Relaxed structures: B3N2P

In B3N2P, every B atom was replaced by Al or Ga. Each began in the structure of B3N2P, and the atoms and the lattice relaxed within its symmetry.

B3N2P (Amm2), unstable to distortion according to a learned potential, relaxed in PBE+D3(BJ) (VASP):
{"group": "Amm2", "cell": {"a": 6.661, "b": 2.741, "c": 14.518}, "sites": [["B", "2a", 0, 0, 0.3326], ["B", "2a", 0, 0, 0.6654], ["B", "2a", 0, 0, 0.9989], ["B", "2b", 0.5, 0, 0.0001], ["B", "2b", 0.5, 0, 0.3161], ["B", "2b", 0.5, 0, 0.6844], ["N", "2a", 0, 0, 0.1107], ["N", "2a", 0, 0, 0.4439], ["N", "2a", 0, 0, 0.7772], ["N", "2b", 0.5, 0, 0.2211], ["P", "2b", 0.5, 0, 0.5657], ["P", "2b", 0.5, 0, 0.884]]}

B3N2P (Amm2), unstable to distortion according to a learned potential, relaxed in PBE+D4 (CP2K):
{"group": "Amm2", "cell": {"a": 6.591, "b": 2.742, "c": 14.508}, "sites": [["B", "2a", 0, 0, 0.3324], ["B", "2a", 0, 0, 0.6653], ["B", "2a", 0, 0, 0.9987], ["B", "2b", 0.5, 0, 0.0003], ["B", "2b", 0.5, 0, 0.3165], ["B", "2b", 0.5, 0, 0.6843], ["N", "2a", 0, 0, 0.1105], ["N", "2a", 0, 0, 0.4438], ["N", "2a", 0, 0, 0.7771], ["N", "2b", 0.5, 0, 0.2213], ["P", "2b", 0.5, 0, 0.5656], ["P", "2b", 0.5, 0, 0.8841]]}

Al3N2P (Amm2), unstable to distortion according to a learned potential, relaxed in PBE+D3(BJ) (VASP):
{"group": "Amm2", "cell": {"a": 6.788, "b": 3.357, "c": 17.979}, "sites": [["Al", "2a", 0, 0, 0.0126], ["Al", "2a", 0, 0, 0.3462], ["Al", "2a", 0, 0, 0.677], ["Al", "2b", 0.5, 0, 0.3018], ["Al", "2b", 0.5, 0, 0.6746], ["Al", "2b", 0.5, 0, 0.9879], ["N", "2a", 0, 0, 0.1227], ["N", "2a", 0, 0, 0.4557], ["N", "2a", 0, 0, 0.7873], ["N", "2b", 0.5, 0, 0.206], ["P", "2b", 0.5, 0, 0.5569], ["P", "2b", 0.5, 0, 0.8713]]}

Al3N2P (Amm2), unstable to distortion according to a learned potential, relaxed in PBE+D4 (CP2K) (doubtful: it relaxed to a cell whose proportions differ from the given one's by over 8%):
{"group": "Amm2", "cell": {"a": 6.739, "b": 3.356, "c": 17.944}, "sites": [["Al", "2a", 0, 0, 0.0114], ["Al", "2a", 0, 0, 0.345], ["Al", "2a", 0, 0, 0.6756], ["Al", "2b", 0.5, 0, 0.3031], ["Al", "2b", 0.5, 0, 0.6759], ["Al", "2b", 0.5, 0, 0.9892], ["N", "2a", 0, 0, 0.1215], ["N", "2a", 0, 0, 0.4545], ["N", "2a", 0, 0, 0.786], ["N", "2b", 0.5, 0, 0.2074], ["P", "2b", 0.5, 0, 0.558], ["P", "2b", 0.5, 0, 0.8724]]}

Ga3N2P (Amm2), unstable to distortion according to a learned potential, relaxed in r2SCAN+D3(BJ) (our DFT code):
{"group": "Amm2", "cell": {"a": 5.149, "b": 3.509, "c": 18.654}, "sites": [["Ga", "2a", 0, 0, 0.2783], ["Ga", "2a", 0, 0, 0.6098], ["Ga", "2a", 0, 0, 0.9409], ["Ga", "2b", 0.5, 0, 0.0556], ["Ga", "2b", 0.5, 0, 0.374], ["Ga", "2b", 0.5, 0, 0.7386], ["N", "2a", 0, 0, 0.0532], ["N", "2a", 0, 0, 0.3839], ["N", "2a", 0, 0, 0.7278], ["N", "2b", 0.5, 0, 0.2763], ["P", "2b", 0.5, 0, 0.6214], ["P", "2b", 0.5, 0, 0.9403]]}

Ga3N2P (Amm2), unstable to distortion according to a learned potential, relaxed in PBE+D3(BJ) (VASP):
{"group": "Amm2", "cell": {"a": 5.134, "b": 3.538, "c": 18.835}, "sites": [["Ga", "2a", 0, 0, 0.0592], ["Ga", "2a", 0, 0, 0.3904], ["Ga", "2a", 0, 0, 0.7216], ["Ga", "2b", 0.5, 0, 0.2615], ["Ga", "2b", 0.5, 0, 0.6259], ["Ga", "2b", 0.5, 0, 0.9444], ["N", "2a", 0, 0, 0.2723], ["N", "2a", 0, 0, 0.616], ["N", "2a", 0, 0, 0.9471], ["N", "2b", 0.5, 0, 0.7235], ["P", "2b", 0.5, 0, 0.0595], ["P", "2b", 0.5, 0, 0.3785]]}

Ga3N2P (Amm2), unstable to distortion according to a learned potential, relaxed in PBE+D4 (CP2K):
{"group": "Amm2", "cell": {"a": 5.139, "b": 3.543, "c": 18.832}, "sites": [["Ga", "2a", 0, 0, 0.2783], ["Ga", "2a", 0, 0, 0.61], ["Ga", "2a", 0, 0, 0.9411], ["Ga", "2b", 0.5, 0, 0.0555], ["Ga", "2b", 0.5, 0, 0.3741], ["Ga", "2b", 0.5, 0, 0.7383], ["N", "2a", 0, 0, 0.0532], ["N", "2a", 0, 0, 0.3841], ["N", "2a", 0, 0, 0.7276], ["N", "2b", 0.5, 0, 0.2762], ["P", "2b", 0.5, 0, 0.6213], ["P", "2b", 0.5, 0, 0.9403]]}
